Monoclinic Au5Ga2Pb2 from first principles

This crystal was built from Au5Ga2Sn2 (P-1) by replacing Sn by Pb.

We optimised the atoms and lattice with plane-wave r2SCAN, keeping the symmetry. For comparison we relaxed it with PBEsol and the machine-learned potential PET-MAD-S 1.6.

Computing times, on virtual CPUs of a shared AMD EPYC server
Method | k-points | One run
r2SCAN | 10×5×5 | 4.1 min on 1 CPU
PBEsol | 10×5×5 | 2.4 min on 1 CPU
r2SCAN+SOC | 10×5×5 | 4.7 min on 4 CPUs
PET-MAD-S 1.6 | n/a | under 1 s on 1 CPU
One run is the wall time to compute the 9-atom cell from scratch, at fixed geometry with those k-points, plus any analysis of its bands, orbitals and charges, which differs between methods.

r2SCAN: This metal's shear constants change too much with the k-mesh or smearing to give. The density of states is a broadened average over interpolated bands, and can be 20% or more from the value at the Fermi level itself.

The crystal is monoclinic (C2/m). Its primitive cell in POSCAR format:
Au5Ga2Pb2
1.0
3.9862 0.0101 0.0195
1.976 6.7525 0.0017
1.9585 -0.1137 7.1562
Ga Pb Au
2 2 5
Direct
0.2657 0.679 0.7897
0.7343 0.321 0.2103
0.4071 0.8833 0.3025
0.5929 0.1167 0.6975
0 0 0
0.1288 0.3006 0.4419
0.8712 0.6994 0.5581
0.1379 0.584 0.1401
0.8621 0.416 0.8599

At 0 K, PBEsol finds no imaginary vibration at the zone centre.

Property | r2SCAN | PBEsol | PET-MAD-S 1.6
Formation energy (eV/atom) | −0.133 | −0.119 | −0.125
Volume per atom (Å³) | 21.36 | 20.74 | 21.48
Bulk modulus (GPa) | 77 | 86 | 72
Density of states within 0.4 eV of E_F (states/eV per atom) | 0.33 | 0.34 | n/a
Shear modulus (GPa) | n/a | 19 | 13
Debye temperature from elasticity (K) | n/a | 143 | 122

It has no band gap in r2SCAN.